Relaxed structures: Ti5Ni3

Biaxial strain was applied to Ti5Ni3 in the (001) plane. Positive strain is tensile. The atoms and the rest of the lattice relaxed, so that the only stress is the imposed one.

Ti5Ni3 (P4/mmm), -2.4% biaxial strain in the (001) plane, relaxed in r2SCAN (VASP):
{"group": "P4/mmm", "cell": {"a": 2.904, "c": 13.346}, "sites": [["Ni", "1b", 0, 0, 0.5], ["Ni", "2h", 0.5, 0.5, 0.1122], ["Ti", "1a", 0, 0, 0], ["Ti", "2g", 0, 0, 0.2376], ["Ti", "2h", 0.5, 0.5, 0.381]]}

Ti5Ni3 (P4/mmm), -2.4% biaxial strain in the (001) plane, relaxed in PBEsol (VASP):
{"group": "P4/mmm", "cell": {"a": 2.88, "c": 13.225}, "sites": [["Ni", "1b", 0, 0, 0.5], ["Ni", "2h", 0.5, 0.5, 0.119], ["Ti", "1a", 0, 0, 0], ["Ti", "2g", 0, 0, 0.2393], ["Ti", "2h", 0.5, 0.5, 0.3812]]}

Ti5Ni3 (P4/mmm), -1.2% biaxial strain in the (001) plane, relaxed in r2SCAN (VASP):
{"group": "P4/mmm", "cell": {"a": 2.94, "c": 13.108}, "sites": [["Ni", "1b", 0, 0, 0.5], ["Ni", "2h", 0.5, 0.5, 0.1117], ["Ti", "1a", 0, 0, 0], ["Ti", "2g", 0, 0, 0.2379], ["Ti", "2h", 0.5, 0.5, 0.3811]]}

Ti5Ni3 (P4/mmm), -1.2% biaxial strain in the (001) plane, relaxed in PBEsol (VASP):
{"group": "P4/mmm", "cell": {"a": 2.915, "c": 12.98}, "sites": [["Ni", "1b", 0, 0, 0.5], ["Ni", "2h", 0.5, 0.5, 0.1168], ["Ti", "1a", 0, 0, 0], ["Ti", "2g", 0, 0, 0.239], ["Ti", "2h", 0.5, 0.5, 0.3813]]}

Ti5Ni3 (P4/mmm), +1.2% biaxial strain in the (001) plane, relaxed in r2SCAN (VASP):
{"group": "P4/mmm", "cell": {"a": 3.011, "c": 12.641}, "sites": [["Ni", "1b", 0, 0, 0.5], ["Ni", "2h", 0.5, 0.5, 0.1117], ["Ti", "1a", 0, 0, 0], ["Ti", "2g", 0, 0, 0.2377], ["Ti", "2h", 0.5, 0.5, 0.3802]]}

Ti5Ni3 (P4/mmm), +1.2% biaxial strain in the (001) plane, relaxed in PBEsol (VASP):
{"group": "P4/mmm", "cell": {"a": 2.986, "c": 12.503}, "sites": [["Ni", "1b", 0, 0, 0.5], ["Ni", "2h", 0.5, 0.5, 0.1137], ["Ti", "1a", 0, 0, 0], ["Ti", "2g", 0, 0, 0.2381], ["Ti", "2h", 0.5, 0.5, 0.3803]]}

Ti5Ni3 (P4/mmm), +2.4% biaxial strain in the (001) plane, relaxed in r2SCAN (VASP):
{"group": "P4/mmm", "cell": {"a": 3.047, "c": 12.414}, "sites": [["Ni", "1b", 0, 0, 0.5], ["Ni", "2h", 0.5, 0.5, 0.1118], ["Ti", "1a", 0, 0, 0], ["Ti", "2g", 0, 0, 0.2372], ["Ti", "2h", 0.5, 0.5, 0.3795]]}

Ti5Ni3 (P4/mmm), +2.4% biaxial strain in the (001) plane, relaxed in PBEsol (VASP):
{"group": "P4/mmm", "cell": {"a": 3.021, "c": 12.28}, "sites": [["Ni", "1b", 0, 0, 0.5], ["Ni", "2h", 0.5, 0.5, 0.1132], ["Ti", "1a", 0, 0, 0], ["Ti", "2g", 0, 0, 0.2376], ["Ti", "2h", 0.5, 0.5, 0.3796]]}

Ti5Ni3 (P4/mmm), +2.4% biaxial strain in the (001) plane, other dimensions held, relaxed in r2SCAN (VASP):
{"group": "P4/mmm", "cell": {"a": 3.047, "c": 12.882}, "sites": [["Ni", "1b", 0, 0, 0.5], ["Ni", "2h", 0.5, 0.5, 0.1101], ["Ti", "1a", 0, 0, 0], ["Ti", "2g", 0, 0, 0.2374], ["Ti", "2h", 0.5, 0.5, 0.3804]]}

Ti5Ni3 (P4/mmm), +2.4% biaxial strain in the (001) plane, other dimensions held, relaxed in PBEsol (VASP):
{"group": "P4/mmm", "cell": {"a": 3.021, "c": 12.747}, "sites": [["Ni", "1b", 0, 0, 0.5], ["Ni", "2h", 0.5, 0.5, 0.1119], ["Ti", "1a", 0, 0, 0], ["Ti", "2g", 0, 0, 0.2378], ["Ti", "2h", 0.5, 0.5, 0.3806]]}
